Monoclinic IrPtCo2Ni4Si8 from first principles

This crystal was modelled from IrPdNi2Si4 (Pm; itself made from NiSi by substitution) by replacing Pd by Co, then replacing 50% of the Ir by Pt in an ordered pattern.

PBEsol: plane-wave DFT (VASP), gave the structure
MACE-MPA-0: machine-learned potential, relaxed for itself

Computing times, on virtual CPUs of a shared server
Method | k-points | One run
PBEsol (VASP) | 6×6×6 | 2.6 min on 6 CPUs
rSCAN (VASP) | 6×6×6 | 6.4 min on 16 CPUs
MACE-MPA-0 | n/a | under 1 s on 1 CPU
One run is the wall time to compute the 16-atom cell from scratch, at fixed geometry with those k-points, plus any analysis of its bands, orbitals and charges, which differs between methods.

The density of states is a broadened average over interpolated bands, and can be 20% or more from the value at the Fermi level itself. The properties listed below are for a state with no moment on Co or Ni.

The crystal is monoclinic (Cm). Its primitive cell in extended XYZ format, in Å:
16
Lattice="0.0131 -5.1971 -3.302 -0.0131 5.1971 -3.302 5.8106 0.0131 -3.302" pbc="T T T"
Si 2.361 4.258 -4.953
Si 2.407 -0.904 -4.953
Si 3.249 0.965 -3.316
Si 3.249 0.965 -6.59
Si 0.594 1.622 -4.953
Si 0.527 1.625 -1.651
Si 5.413 -1.681 -6.574
Si 5.4 3.516 -6.634
Ni 1.773 2.663 -3.278
Ni 1.786 -2.535 -3.326
Ni 4.008 2.597 -4.953
Ni 3.999 -2.624 -4.953
Co 1.147 0.027 -3.301
Co 1.147 0.027 -6.605
Pt 4.707 -0.009 -8.255
Ir 4.691 -0.013 -4.953

Formation energy (eV/atom): PBEsol gives −0.641, MACE-MPA-0 gives −0.558
Volume per atom (Å³): PBEsol gives 12.46, MACE-MPA-0 gives 12.74
Bulk modulus (GPa): MACE-MPA-0 gives 174
Density of states within 0.4 eV of E_F (states/eV per atom): PBEsol gives 0.31

It has no band gap in PBEsol, and the states at the Fermi level are mainly Ni d and Co d. The tight-binding model GFN1-xTB disagrees on the volume per atom, giving 13.88 Å³.

At 0 K, MACE-MPA-0 finds no imaginary vibration at the zone centre.